Relaxed structures: In3PAsSb

In In3PAsSb, every In atom was replaced by Al or Ga. Each began in the structure of In3PAsSb, and the atoms and the lattice relaxed within its symmetry.

Ga3PAsSb (Cm), held on the lattice of In3PAsSb, relaxed in PBE (VASP):
{"group": "Cm", "cell": {"a": 22.996, "b": 4.428, "c": 7.682, "beta": 109.39}, "sites": [["As", "2a", 0.2946, 0.5, 0.1331], ["As", "2a", 0.4579, 0.5, 0.6215], ["Ga", "2a", 0.0001, 0, 0.0096], ["Ga", "2a", 0.1635, 0, 0.4753], ["Ga", "2a", 0.1663, 0.5, 0.0178], ["Ga", "2a", 0.3381, 0, 0.0153], ["Ga", "2a", 0.3384, 0.5, 0.4932], ["Ga", "2a", 0.4938, 0, 0.4857], ["P", "2a", 0.1236, 0, 0.1275], ["P", "2a", 0.458, 0, 0.1288], ["Sb", "2a", 0.1225, 0.5, 0.6197], ["Sb", "2a", 0.2932, 0, 0.6225]]}
